Relaxed structures: La3TaO7

In La3TaO7, every La atom was replaced by Sc, Ti or Lu. Each began in the structure of La3TaO7, and the atoms and the lattice relaxed within its symmetry.

La3TaO7 (C2221), relaxed in PBEsol0:
{"group": "C222_1", "cell": {"a": 7.657, "b": 10.96, "c": 7.752}, "sites": [["La", "4a", 0.0076, 0, 0], ["La", "8c", 0.2341, 0.2666, 0.7521], ["O", "4b", 0, 0.1286, 0.25], ["O", "4b", 0, 0.1332, 0.75], ["O", "4b", 0, 0.4497, 0.75], ["O", "8c", 0.1855, 0.378, 0.0284], ["O", "8c", 0.1924, 0.3794, 0.4755], ["Ta", "4a", 0.0001, 0.5, 0]]}

Sc3TaO7 (C2221), relaxed in r2SCAN:
{"group": "C222_1", "cell": {"a": 7.227, "b": 10.016, "c": 7.08}, "sites": [["O", "4b", 0, 0.1257, 0.25], ["O", "4b", 0, 0.1453, 0.75], ["O", "4b", 0, 0.417, 0.75], ["O", "8c", 0.1805, 0.367, 0.0569], ["O", "8c", 0.2148, 0.3749, 0.4731], ["Sc", "4a", 0.0466, 0, 0], ["Sc", "8c", 0.2302, 0.2649, 0.7604], ["Ta", "4a", 0.0034, 0.5, 0]]}

Sc3TaO7 (C2221), relaxed in PBEsol0:
{"group": "C222_1", "cell": {"a": 7.161, "b": 9.93, "c": 7.017}, "sites": [["O", "4b", 0, 0.1263, 0.25], ["O", "4b", 0, 0.1443, 0.75], ["O", "4b", 0, 0.4158, 0.75], ["O", "8c", 0.1809, 0.367, 0.0567], ["O", "8c", 0.2156, 0.3748, 0.4741], ["Sc", "4a", 0.045, 0, 0], ["Sc", "8c", 0.2302, 0.265, 0.7607], ["Ta", "4a", 0.0024, 0.5, 0]]}

Sc3TaO7 (C2221), relaxed in HSE06:
{"group": "C222_1", "cell": {"a": 7.23, "b": 10.007, "c": 7.07}, "sites": [["O", "4b", 0, 0.1252, 0.25], ["O", "4b", 0, 0.1456, 0.75], ["O", "4b", 0, 0.4171, 0.75], ["O", "8c", 0.1791, 0.3669, 0.057], ["O", "8c", 0.2148, 0.375, 0.4735], ["Sc", "4a", 0.0477, 0, 0], ["Sc", "8c", 0.2303, 0.2641, 0.7601], ["Ta", "4a", 0.003, 0.5, 0]]}

Ti3TaO7 (C2221), spin-polarized, unstable to distortion according to a learned potential, relaxed in r2SCAN (doubtful):
{"group": "C222_1", "cell": {"a": 7.291, "b": 9.87, "c": 6.523}, "sites": [["O", "4b", 0, 0.1336, 0.75], ["O", "4b", 0, 0.1359, 0.25], ["O", "4b", 0, 0.3825, 0.75], ["O", "8c", 0.1973, 0.3633, 0.0444], ["O", "8c", 0.2169, 0.3767, 0.4661], ["Ta", "4a", 0.0084, 0.5, 0], ["Ti", "4a", 0.0542, 0, 0], ["Ti", "8c", 0.2279, 0.2644, 0.7545]]}

Lu3TaO7 (C2221), relaxed in PBEsol:
{"group": "C222_1", "cell": {"a": 7.413, "b": 10.288, "c": 7.281}, "sites": [["Lu", "4a", 0.0401, 0, 0], ["Lu", "8c", 0.2316, 0.2681, 0.7606], ["O", "4b", 0, 0.1291, 0.25], ["O", "4b", 0, 0.14, 0.75], ["O", "4b", 0, 0.4258, 0.75], ["O", "8c", 0.1789, 0.3693, 0.0496], ["O", "8c", 0.2087, 0.3761, 0.4758], ["Ta", "4a", 0.0024, 0.5, 0]]}

Lu3TaO7 (C2221), held on the lattice of La3TaO7, relaxed in PBEsol:
{"group": "C222_1", "cell": {"a": 7.666, "b": 10.986, "c": 7.779}, "sites": [["Lu", "4a", 0.0605, 0, 0], ["Lu", "8c", 0.2376, 0.258, 0.7538], ["O", "4b", 0, 0.1212, 0.25], ["O", "4b", 0, 0.1518, 0.75], ["O", "4b", 0, 0.4422, 0.75], ["O", "8c", 0.1647, 0.3688, 0.0493], ["O", "8c", 0.2086, 0.3789, 0.4756], ["Ta", "4a", 0.0059, 0.5, 0]]}

Lu3TaO7 (C2221), held on the lattice of La3TaO7, relaxed in r2SCAN:
{"group": "C222_1", "cell": {"a": 7.741, "b": 11.072, "c": 7.822}, "sites": [["Lu", "4a", 0.0626, 0, 0], ["Lu", "8c", 0.2389, 0.256, 0.7534], ["O", "4b", 0, 0.1213, 0.25], ["O", "4b", 0, 0.1536, 0.75], ["O", "4b", 0, 0.4457, 0.75], ["O", "8c", 0.1638, 0.3691, 0.0469], ["O", "8c", 0.2078, 0.3795, 0.4748], ["Ta", "4a", 0.0066, 0.5, 0]]}

Lu3TaO7 (C2221), held on the lattice of La3TaO7, relaxed in HSE06:
{"group": "C222_1", "cell": {"a": 7.794, "b": 11.037, "c": 7.786}, "sites": [["Lu", "4a", 0.0635, 0, 0], ["Lu", "8c", 0.2393, 0.2555, 0.753], ["O", "4b", 0, 0.1218, 0.25], ["O", "4b", 0, 0.1532, 0.75], ["O", "4b", 0, 0.4483, 0.75], ["O", "8c", 0.1624, 0.369, 0.0446], ["O", "8c", 0.207, 0.3795, 0.476], ["Ta", "4a", 0.0063, 0.5, 0]]}
